Relaxed structures: NdTe

In NdTe, every Te atom was replaced by S or Se. Each began in the structure of NdTe, and the atoms and the lattice relaxed within its symmetry.

NdTe (Fm-3m), spin-polarized, relaxed in PBE (VASP):
{"group": "Fm-3m", "cell": {"a": 6.447}, "sites": [["Nd", "4a", 0, 0, 0], ["Te", "4b", 0, 0, 0.5]]}

NdTe (Fm-3m), spin-polarized, relaxed in r2SCAN (VASP):
{"group": "Fm-3m", "cell": {"a": 6.434}, "sites": [["Nd", "4a", 0, 0, 0], ["Te", "4b", 0, 0, 0.5]]}

NdS (Fm-3m), spin-polarized, relaxed in PBE (VASP):
{"group": "Fm-3m", "cell": {"a": 5.783}, "sites": [["Nd", "4a", 0, 0, 0], ["S", "4b", 0, 0, 0.5]]}

NdS (Fm-3m), spin-polarized, relaxed in r2SCAN (VASP):
{"group": "Fm-3m", "cell": {"a": 5.774}, "sites": [["Nd", "4a", 0, 0, 0], ["S", "4b", 0, 0, 0.5]]}

NdSe (Fm-3m), spin-polarized, relaxed in PBE (VASP):
{"group": "Fm-3m", "cell": {"a": 6.037}, "sites": [["Nd", "4a", 0, 0, 0], ["Se", "4b", 0, 0, 0.5]]}

NdSe (Fm-3m), spin-polarized, relaxed in r2SCAN (VASP):
{"group": "Fm-3m", "cell": {"a": 6.016}, "sites": [["Nd", "4a", 0, 0, 0], ["Se", "4b", 0, 0, 0.5]]}

NdSe (Fm-3m), held on the lattice of NdTe, spin-polarized, relaxed in PBE (VASP):
{"group": "Fm-3m", "cell": {"a": 6.447}, "sites": [["Nd", "4a", 0, 0, 0], ["Se", "4b", 0, 0, 0.5]]}

NdSe (Fm-3m), held on the lattice of NdTe, spin-polarized, relaxed in r2SCAN (VASP):
{"group": "Fm-3m", "cell": {"a": 6.435}, "sites": [["Nd", "4a", 0, 0, 0], ["Se", "4b", 0, 0, 0.5]]}
